Computed properties of V3Si4Ge2 (C2)

This crystal was modelled from VSi2 (P6222) by replacing 33.3% of the Si by Ge in an ordered pattern.

How was it computed?
We optimised the atoms and lattice with plane-wave r2SCAN in VASP, keeping the symmetry. For comparison we relaxed it with PBEsol (GPAW) and the machine-learned potential PET-MAD-S 1.6.

Computing times, on virtual CPUs of a shared Intel Xeon server
Method | k-points | One run
r2SCAN (VASP) | 9×9×5 | not given
r2SCAN (GPAW) | 9×9×5 | 3.9 min on 8 CPUs
PBEsol (GPAW) | 9×9×5 | 4.2 min on 2 CPUs
OFR2 (VASP) | 9×9×5 | not given
PET-MAD-S 1.6 | n/a | under 1 s on 1 CPU
One run is the wall time to compute the 9-atom cell from scratch, at fixed geometry with those k-points, plus any analysis of its bands, orbitals and charges, which differs between methods.

The density of states is a broadened average over interpolated bands, and can be 20% or more from the value at the Fermi level itself.

Where are the atoms?
data_V3Si4Ge2
_symmetry_space_group_name_H-M 'C2'
_symmetry_Int_Tables_number 5
_cell_length_a 4.613
_cell_length_b 7.999
_cell_length_c 6.405
_cell_angle_alpha 90
_cell_angle_beta 90.03
_cell_angle_gamma 90
loop_
_atom_site_label
_atom_site_fract_x
_atom_site_fract_y
_atom_site_fract_z
Ge1 0.2527 0.4177 0.6653
Si1 0 0.8364 0
Si2 0.2418 0.0839 0.6717
Si3 0 0.1622 0
V1 0.2511 0.2478 0.3303
V2 0 0.5026 0

What does the calculation predict?
Property | r2SCAN | PBEsol | PET-MAD-S 1.6
Formation energy (eV/atom) | −0.320 | −0.454 | −0.320
Volume per atom (Å³) | 13.13 | 13.12 | 13.01
Bulk modulus (GPa) | n/a | n/a | 164
Density of states within 0.4 eV of E_F (states/eV per atom) | 0.45 | 0.49 | n/a

It has no band gap in r2SCAN, and the states at the Fermi level are mainly V d.

What is known of its stability?
At 0 K, PET-MAD-S 1.6 finds no imaginary vibration in a supercell of 72 atoms. Its r2SCAN energy of mixing from VSi2 and VGe2 in the P6222 structure is +29 meV/atom.